Tetragonal Ba2CuZnO4 from first principles

The starting structure is a calculated one from the Alexandria database (agm002173181).

Method
Structure relaxed by r2SCAN in our DFT code. Relaxed separately: the hybrid HSE06 (our DFT code), PBEsol (our DFT code) and the machine-learned potential SevenNet-l3i5.

Computing times, on virtual CPUs of a shared Intel Xeon server
Method | k-points | One run
r2SCAN (our DFT code) | 10×10×4 | 2.9 min on 1 CPU
PBEsol (our DFT code) | 10×10×4 | 2.1 min on 1 CPU
OFR2 (VASP) | 10×10×4 | not given
r2SCAN (our DFT code, second run) | 10×10×4 | 2.4 min on 2 CPUs
HSE06 (our DFT code) | 8×8×3 | 83 s on 4 CPUs
SevenNet-l3i5 | n/a | under 1 s on 1 CPU
PBEsol+DMFT (w2dynamics) | 10×10×4 | not given
One run is the wall time to compute the 8-atom cell from scratch, at fixed geometry with those k-points, plus any analysis of its bands, orbitals and charges, which differs between methods. DMFT's k-points and times are for primitive cells, which can have fewer atoms, and one run covers its bands and all the iterations of its loop.

HSE06 tends to make a metal's bands too wide and its moments too large, so a GGA is often nearer to measurement. The density of states is a broadened average over interpolated bands, and can be 20% or more from the value at the Fermi level itself. A review of the runs doubts the band gap from PBEsol+DMFT (w2dynamics), as the run may have ended in a false, metastable or unconverged electronic or spin state. A review of the runs doubts the band gap from PBEsol+DMFT (w2dynamics), as the result may have an error that comes from the set-up or the analysis.

Properties
Property | r2SCAN | HSE06 | PBEsol | SevenNet-l3i5
Formation energy (eV/atom) | −1.975 | −1.767 | −1.835 | −1.763
Volume per atom (Å³) | 17.48 | 17.64 | 17.03 | 18.08
Bulk modulus (GPa) | n/a | n/a | 74 | 58
Density of states at E_F (states/eV per atom) | 0.09 | 0.07 | 0.09 | n/a
Shear modulus (GPa) | n/a | n/a | 26 | 28
Debye temperature from elasticity (K) | n/a | n/a | 278 | 289
Highest phonon at Γ (cm⁻¹) | 772 | n/a | 758 | 767

It has no band gap in r2SCAN, and the states at the Fermi level are mainly Cu d and O p. It has none in HSE06 either. Dynamical mean-field theory (PBEsol+DMFT in w2dynamics; U = 9.4 eV and J = 0.98 eV on Cu d; a static U of 8 eV on O p) describes the paramagnet at 600 K. Such results depend on U and J, and a gap is typically 0.6 eV off. The paramagnet is an insulator, whose states are 70% Cu d just below the gap and 48% just above. It has a gap of about 0.4 eV and no large unscreened d moment.

Stability
At 0 K, r2SCAN finds no imaginary vibration at the zone centre.

Structure
The crystal is tetragonal (P4/mmm). Its primitive cell in extended XYZ format, in Å:
8
Lattice="3.8774 0 0 0 3.8774 0 0 0 9.3023" pbc="T T T"
O 0 1.939 0
O 1.939 0 0
O 1.939 1.939 2.905
O 1.939 1.939 6.397
Cu 1.939 1.939 0
Zn 1.939 1.939 4.651
Ba 0 0 1.895
Ba 0 0 7.407